Computed properties of In2GaP2Sb (Imm2)

This crystal was derived from In2GaAs2Sb (Imm2; itself made from InAs by substitution) by replacing As by P.

Method
We optimised the atoms and lattice with plane-wave r2SCAN in VASP, keeping the symmetry. We then ran the hybrid HSEsol (VASP) on the result. For comparison we relaxed it with PBEsol (VASP) and the machine-learned potential PET-OMat-S.

Computing times, on virtual CPUs of a shared Intel Xeon server
Method | k-points | One run
r2SCAN (VASP) | 9×9×9 | 5.8 min on 4 CPUs
PBEsol (VASP) | 9×9×9 | 3.7 min on 2 CPUs
SCAN (VASP) | 9×9×9 | 3.7 min on 8 CPUs
HSEsol (VASP) | 5×5×5 | 14 min on 16 CPUs
PET-OMat-S | n/a | under 1 s on 1 CPU
One run is the wall time to compute the 6-atom cell from scratch, at fixed geometry with those k-points, plus any analysis of its bands, orbitals and charges, which differs between methods.

The formation energy's elemental references include orthorhombic P.

Structure
The crystal is orthorhombic (Imm2). Its primitive cell in extended XYZ format, in Å:
6
Lattice="-4.2295 0 0 0 0 -5.9986 2.1148 -6.2854 -2.9993" pbc="T T T"
Ga -2.115 0 -1.702
P 0 -4.26 -5.933
P -2.115 -2.025 -2.934
In 0 -2.21 -4.393
In -2.115 -4.075 -7.392
Sb 0 0 -0.141

In has 3 P at 2.56 to 2.58 and 1 Sb at 2.82 Å; Ga has 2 P at 2.37 and 2 Sb at 2.63 Å.

Stability
At 0 K, r2SCAN finds no imaginary vibration at the zone centre.

Properties
Property | Method and value
Band gap (eV) | r2SCAN gives 0.71, HSEsol gives 0.96, PBEsol gives 0.29
Formation energy (eV/atom) | r2SCAN gives −0.331, PBEsol gives −0.186, PET-OMat-S gives −0.211
Volume per atom (Å³) | r2SCAN gives 26.58, PBEsol gives 26.24, PET-OMat-S gives 27.41
Bulk modulus (GPa) | PET-OMat-S gives 53
Highest TO phonon at Γ (cm⁻¹) | r2SCAN gives 346, PBEsol gives 345, PET-OMat-S gives 329

In r2SCAN the gap is direct; the valence edge is mainly Sb p and P p; the conduction edge is mainly In s and P s.